Relaxed structures: In2GaP2As

One point defect at a time was put into In2GaP2As: P vacancy (site 2 of 4); P vacancy (site 4 of 4); Ga vacancy (next to 1 As and 3 P). The perfect cell has 24 atoms. Its lattice was held, and the atoms relaxed.

A neutral P vacancy (site 2 of 4) in In2GaP2As (Pm), 24-atom cell, relaxed in r2SCAN:
23
Lattice="0 8.2257 0 -7.1442 4.1128 -0.0149 0.021 -4.1128 10.0916" pbc="T T T"
In -3.496 2.117 0.033
In -3.496 6.108 0.033
In -7.097 4.113 0.076
P -2.121 4.113 0.744
P -5.905 6.195 0.892
P -2.351 8.226 0.86
P -5.905 10.256 0.892
In -2.395 4.113 3.32
Ga -5.946 6.147 3.283
Ga -5.946 10.305 3.283
In -2.38 0 3.388
As -4.884 8.226 4.083
As -4.895 4.113 4.238
As -1.072 2.064 4.31
As -1.072 6.162 4.31
In -4.718 0 6.683
Ga -1.342 2.351 6.713
Ga -1.342 5.874 6.713
In -5.124 4.113 7.005
P -3.515 2.099 7.546
P -3.515 6.126 7.546
P -0.038 4.113 7.595
In -6.896 4.113 9.657

A neutral P vacancy (site 2 of 4) in In2GaP2As (Pm), 24-atom cell, relaxed in PBEsol:
23
Lattice="0 8.1996 0 -7.1128 4.0998 -0.0105 0.0149 -4.0998 10.0503" pbc="T T T"
In -3.487 2.114 0.039
In -3.487 6.086 0.039
In -7.064 4.1 0.086
P -2.109 4.1 0.748
P -5.89 6.19 0.878
P -2.345 8.2 0.854
P -5.89 10.209 0.878
In -2.375 4.1 3.319
Ga -5.919 6.129 3.262
Ga -5.919 10.271 3.262
In -2.373 0 3.374
As -4.866 8.2 4.07
As -4.87 4.1 4.217
As -1.062 2.051 4.3
As -1.062 6.149 4.3
In -4.698 0 6.665
Ga -1.328 2.331 6.705
Ga -1.328 5.869 6.705
In -5.111 4.1 6.96
P -3.512 2.099 7.522
P -3.512 6.101 7.522
P -0.03 4.1 7.575
In -6.893 4.1 9.589

A neutral P vacancy (site 4 of 4) in In2GaP2As (Pm), 24-atom cell, relaxed in r2SCAN:
23
Lattice="0 8.2257 0 -7.1442 4.1128 -0.0149 0.021 -4.1128 10.0916" pbc="T T T"
In -3.576 2.056 0.012
In -7.017 4.307 0.08
In -7.017 8.031 0.08
P -2.341 4.125 0.81
P -2.341 8.214 0.81
P -5.983 10.282 0.886
In -2.374 4.131 3.341
Ga -6.08 6.169 3.305
In -2.374 8.207 3.341
Ga -5.987 10.282 3.256
As -4.895 4.131 4.028
As -4.895 8.207 4.028
As -1.141 2.056 4.339
As -1.075 6.169 4.315
In -4.772 4.133 6.68
In -4.772 8.206 6.68
Ga -1.149 -2.056 6.79
Ga -1.136 2.056 6.871
P -3.464 2.056 7.464
P -3.452 6.169 7.514
P -0.051 -0.023 7.586
P -0.051 4.136 7.586
In -3.614 2.056 10.036

A neutral P vacancy (site 4 of 4) in In2GaP2As (Pm), 24-atom cell, relaxed in PBEsol:
23
Lattice="0 8.1996 0 -7.1128 4.0998 -0.0105 0.0149 -4.0998 10.0503" pbc="T T T"
In -3.563 2.05 0.016
In -6.983 4.291 0.107
In -6.983 8.009 0.107
P -2.329 4.105 0.824
P -2.329 8.194 0.824
P -5.955 10.249 0.896
Ga -6.084 6.15 3.14
Ga -5.947 10.249 3.263
In -2.38 4.113 3.354
In -2.38 8.187 3.354
As -4.897 4.144 4.005
As -4.897 8.155 4.005
As -1.121 2.05 4.319
As -1.071 6.15 4.304
In -4.762 4.13 6.648
In -4.762 8.17 6.648
Ga -1.146 -2.05 6.772
Ga -1.122 2.05 6.852
P -3.458 2.05 7.416
P -3.443 6.15 7.492
P -0.052 -0.027 7.576
P -0.052 4.127 7.576
In -3.551 2.05 9.978

A neutral Ga vacancy (next to 1 As and 3 P) in In2GaP2As (Pm), 24-atom cell, relaxed in r2SCAN:
23
Lattice="0 8.2257 0 -7.1442 4.1128 -0.0149 0.021 -4.1128 10.0916" pbc="T T T"
P -2.386 4.128 0.854
P -5.989 6.169 0.867
P -2.386 8.211 0.854
P -5.988 10.282 0.924
Ga -5.965 6.169 3.26
Ga -6.001 10.282 3.308
In -2.295 4.217 3.4
In -2.295 8.122 3.4
As -4.837 4.123 4.082
As -4.837 8.215 4.082
As -1.081 2.056 4.284
As -0.98 6.169 4.606
In -4.783 4.178 6.731
In -4.783 8.16 6.731
Ga -1.169 2.056 6.776
P -0.101 0.058 7.481
P -3.494 2.056 7.462
P -0.101 4.055 7.481
P -3.393 6.169 7.524
In -0.001 0.01 10.021
In -3.572 2.056 10.031
In -0.001 4.102 10.021
In -3.573 6.169 10.067

A neutral Ga vacancy (next to 1 As and 3 P) in In2GaP2As (Pm), 24-atom cell, relaxed in PBEsol:
23
Lattice="0 8.1996 0 -7.1128 4.0998 -0.0105 0.0149 -4.0998 10.0503" pbc="T T T"
P -2.371 4.118 0.86
P -5.965 6.15 0.852
P -2.371 8.182 0.86
P -5.978 10.249 0.906
Ga -5.938 6.15 3.24
Ga -6.004 10.249 3.3
In -2.273 4.227 3.401
In -2.273 8.073 3.401
As -4.819 4.108 4.074
As -4.819 8.191 4.074
As -1.079 2.05 4.272
As -0.972 6.15 4.721
In -4.772 4.177 6.725
In -4.772 8.123 6.725
Ga -1.138 2.05 6.769
P -0.138 -0.011 7.403
P -3.478 2.05 7.422
P -0.138 4.111 7.403
P -3.335 6.15 7.479
In -0.011 0.004 9.945
In -0.011 4.096 9.945
In -3.56 2.05 9.981
In -3.565 6.15 10.026
